MgTl2C2 (P-3m1)

MgTl2C2 was modelled from MgAl2C2 (P-3m1) by replacing Al by Tl.

ABINIT relaxed the cell in PBE, with JTH v2.0 PAW datasets, a 24 Ha cutoff and 0.1 eV Gaussian smearing. A copy was also relaxed with the machine-learned potential PET-OMat-S.

Computing times, on virtual CPUs of a shared server
Method | k-points | One run
PBE (ABINIT) | 11×11×5 | 2.3 min on 4 CPUs
r2SCAN (VASP) | 11×11×5 | not given
PET-OMat-S | n/a | under 1 s on 1 CPU
One run is the wall time to compute the 5-atom cell from scratch, at fixed geometry with those k-points, plus any analysis of its bands, orbitals and charges, which differs between methods.

A machine-learned potential finds that this structure, once disturbed, distorts and gains at least 135 meV per atom. Relaxed with PBE (GPAW) in place of PBE (ABINIT), this cell has proportions that differ by 2%, so its geometry is uncertain. The density of states is a broadened average over interpolated bands, and can be 20% or more from the value at the Fermi level itself. The formation energy's elemental references include diamond-cubic C.

The crystal is trigonal (P-3m1). Its primitive cell in extended XYZ format, in Å:
5
Lattice="3.7086 0 0 -1.8543 3.2117 0 0 0 7.403" pbc="T T T"
C 0 2.141 1.291
C 1.854 1.071 6.112
Mg 0 0 0
Tl 1.854 1.071 2.301
Tl 0 2.141 5.102

Formation energy (eV/atom): PBE gives 1.272, PET-OMat-S gives 1.255
Volume per atom (Å³): PBE gives 17.64, PET-OMat-S gives 17.30
Bulk modulus (GPa): PET-OMat-S gives 54
Density of states at E_F (states/eV per atom): PBE gives 0.38

It has no band gap in PBE.

At 0 K, PET-OMat-S finds no imaginary vibration in a supercell of 20 atoms. In PBE it is unstable against its elements.